Relaxed structures: NiO2F

In NiO2F, every Ni atom was replaced by Pd or Pt. Each began in the structure of NiO2F, and the atoms and the lattice relaxed within its symmetry.

NiO2F (C2221), relaxed in HSE06:
{"group": "C222_1", "cell": {"a": 5.465, "b": 6.108, "c": 4.659}, "sites": [["F", "4a", 0.1215, 0, 0.5], ["Ni", "4b", 0, 0.2102, 0.75], ["O", "8c", 0.1343, 0.3944, 0.4789]]}

NiO2F (C2221), relaxed in HSE03+SOC:
{"group": "C222_1", "cell": {"a": 5.493, "b": 6.118, "c": 4.666}, "sites": [["F", "4a", 0.1205, 0, 0.5], ["Ni", "4b", 0, 0.2106, 0.75], ["O", "8c", 0.1328, 0.3946, 0.4791]]}

PdO2F (C2221), relaxed in PBEsol:
{"group": "C222_1", "cell": {"a": 5.624, "b": 6.445, "c": 5.046}, "sites": [["F", "4a", 0.1482, 0, 0.5], ["O", "8c", 0.1492, 0.3993, 0.48], ["Pd", "4b", 0, 0.2133, 0.75]]}

PdO2F (C2221), relaxed in HSE06:
{"group": "C222_1", "cell": {"a": 5.886, "b": 6.46, "c": 5.002}, "sites": [["F", "4a", 0.131, 0, 0.5], ["O", "8c", 0.1348, 0.4012, 0.4793], ["Pd", "4b", 0, 0.2157, 0.75]]}

PdO2F (C2221), relaxed in HSE03+SOC:
{"group": "C222_1", "cell": {"a": 5.915, "b": 6.472, "c": 5.008}, "sites": [["F", "4a", 0.13, 0, 0.5], ["O", "8c", 0.1336, 0.4013, 0.4795], ["Pd", "4b", 0, 0.2161, 0.75]]}

PtO2F (C2221), unstable to distortion according to a learned potential, relaxed in PBEsol (doubtful):
{"group": "C222_1", "cell": {"a": 6.444, "b": 6.625, "c": 5.11}, "sites": [["F", "4b", 0, 0.1142, 0.25], ["O", "8c", 0.1022, 0.4084, 0.7734], ["Pt", "4a", 0.2181, 0, 0]]}

PtO2F (C2221), unstable to distortion according to a learned potential, relaxed in r2SCAN:
{"group": "C222_1", "cell": {"a": 6.42, "b": 6.458, "c": 5.167}, "sites": [["F", "4a", 0.1152, 0, 0.5], ["O", "8c", 0.0927, 0.398, 0.477], ["Pt", "4b", 0, 0.2185, 0.75]]}

PtO2F (C2221), unstable to distortion according to a learned potential, relaxed in HSE06 (doubtful: it relaxed to a cell whose proportions differ from the given one's by over 8%):
{"group": "C222_1", "cell": {"a": 6.417, "b": 7.825, "c": 5.599}, "sites": [["F", "4b", 0, 0.045, 0.25], ["O", "8c", 0.1015, 0.4743, 0.7682], ["Pt", "4a", 0.2219, 0, 0]]}

PtO2F (C2221), unstable to distortion according to a learned potential, relaxed in HSE03+SOC (doubtful: it relaxed to a cell whose proportions differ from the given one's by over 8%):
{"group": "C222_1", "cell": {"a": 6.427, "b": 7.793, "c": 5.607}, "sites": [["F", "4b", 0, 0.0457, 0.25], ["O", "8c", 0.1018, 0.4729, 0.7682], ["Pt", "4a", 0.2217, 0, 0]]}

PdO2F (C2221), held on the lattice of NiO2F, relaxed in PBEsol:
{"group": "C222_1", "cell": {"a": 5.23, "b": 6.115, "c": 4.682}, "sites": [["F", "4a", 0.1858, 0, 0.5], ["O", "8c", 0.1634, 0.3936, 0.4741], ["Pd", "4b", 0, 0.2055, 0.75]]}

PdO2F (C2221), held on the lattice of NiO2F, relaxed in r2SCAN:
{"group": "C222_1", "cell": {"a": 5.228, "b": 6.1, "c": 4.682}, "sites": [["F", "4a", 0.1869, 0, 0.5], ["O", "8c", 0.1636, 0.3931, 0.4746], ["Pd", "4b", 0, 0.2051, 0.75]]}

PdO2F (C2221), held on the lattice of NiO2F, relaxed in HSE06:
{"group": "C222_1", "cell": {"a": 5.463, "b": 6.106, "c": 4.659}, "sites": [["F", "4a", 0.1701, 0, 0.5], ["O", "8c", 0.1579, 0.3947, 0.4743], ["Pd", "4b", 0, 0.2084, 0.75]]}

PdO2F (C2221), held on the lattice of NiO2F, relaxed in HSE03+SOC:
{"group": "C222_1", "cell": {"a": 5.487, "b": 6.118, "c": 4.667}, "sites": [["F", "4a", 0.1694, 0, 0.5], ["O", "8c", 0.1581, 0.3949, 0.4746], ["Pd", "4b", 0, 0.2086, 0.75]]}
